Crystal record: Hg2Zn4S2Te3Se (Cm)

This crystal was built from HgZn2SSe2 (P3m1; itself made from ZnSe by substitution) by replacing 75% of the Se by Te in an ordered pattern.

Method
Structure relaxed by PBEsol in the program VASP. Also run on that structure: the hybrid HSE06 (VASP) and r2SCAN (VASP). Relaxed separately: the machine-learned potential MACE-MPA-0.

Computing times, on virtual CPUs of a shared Intel Xeon server
Method | k-points | One run
PBEsol (VASP) | 7×7×7 | 3.8 min on 6 CPUs
r2SCAN (VASP) | 7×7×7 | 5.6 min on 12 CPUs
HSE06 (VASP) | 4×4×4 | 30 min on 16 CPUs
MACE-MPA-0 | n/a | under 1 s on 1 CPU
One run is the wall time to compute the 12-atom cell from scratch, at fixed geometry with those k-points, plus any analysis of its bands, orbitals and charges, which differs between methods.

Spin-orbit coupling is left out of the properties listed below, though the crystal holds Hg and Te. The formation energy's elemental references include the S8 molecule.

Structure
data_Hg2Zn4S2Te3Se
_symmetry_space_group_name_H-M 'Cm'
_symmetry_Int_Tables_number 8
_cell_length_a 21.886
_cell_length_b 4.184
_cell_length_c 7.236
_cell_angle_alpha 90
_cell_angle_beta 109.27
_cell_angle_gamma 90
loop_
_atom_site_label
_atom_site_fract_x
_atom_site_fract_y
_atom_site_fract_z
S1 0.541 0 0.8751
S2 0.0399 0 0.3715
Zn1 0.0089 0 0.0065
Zn2 0.5142 0 0.5154
Zn3 0.6535 0 0.9857
Zn4 0.1513 0 0.485
Te1 0.2002 0 0.8644
Te2 0.6976 0 0.366
Se1 0.8903 0 0.8904
Te3 0.3888 0 0.3901
Hg1 0.3344 0 0.9903
Hg2 0.8299 0 0.5095

Properties
Property | Method and value
Band gap (eV) | PBEsol gives 0.00, HSE06 gives 0.59, r2SCAN gives 0.12
Formation energy (eV/atom) | PBEsol gives −0.379, MACE-MPA-0 gives −0.414
Volume per atom (Å³) | PBEsol gives 26.06, MACE-MPA-0 gives 27.79

It has no band gap in PBEsol.

Stability
At 0 K, MACE-MPA-0 finds a vibration that is very soft or unstable.